Relaxed structures: BaIn4Si3

The amount of Ge in BaIn4Si3 was varied, by putting it in place of one Si atom (8-fold site) in cells of 32 and 16 atoms. In each cell the atoms and the lattice relaxed.

Ge substituting for Si (8-fold site) in BaIn4Si3 (P4/mmm), 8.33% Ge, relaxed in PBE (VASP):
{"group": "I4/mmm", "cell": {"a": 9.531, "c": 18.688}, "sites": [["Ba", "4d", 0, 0.5, 0.25], ["Ba", "4e", 0, 0, 0.2485], ["Ge", "2a", 0, 0, 0], ["In", "16n", 0, 0.2492, 0.4079], ["In", "16n", 0, 0.2535, 0.0934], ["Si", "2b", 0, 0, 0.5], ["Si", "4c", 0, 0.5, 0], ["Si", "16m", 0.2496, 0.2496, 0.3134]]}

Ge substituting for Si (8-fold site) in BaIn4Si3 (P4/mmm), 16.7% Ge, relaxed in PBE (VASP):
{"group": "I4/mmm", "cell": {"a": 6.7, "c": 19.02}, "sites": [["Ba", "4e", 0, 0, 0.2471], ["Ge", "2a", 0, 0, 0], ["In", "16m", 0.2462, 0.2462, 0.4053], ["Si", "2b", 0, 0, 0.5], ["Si", "8g", 0, 0.5, 0.1878]]}
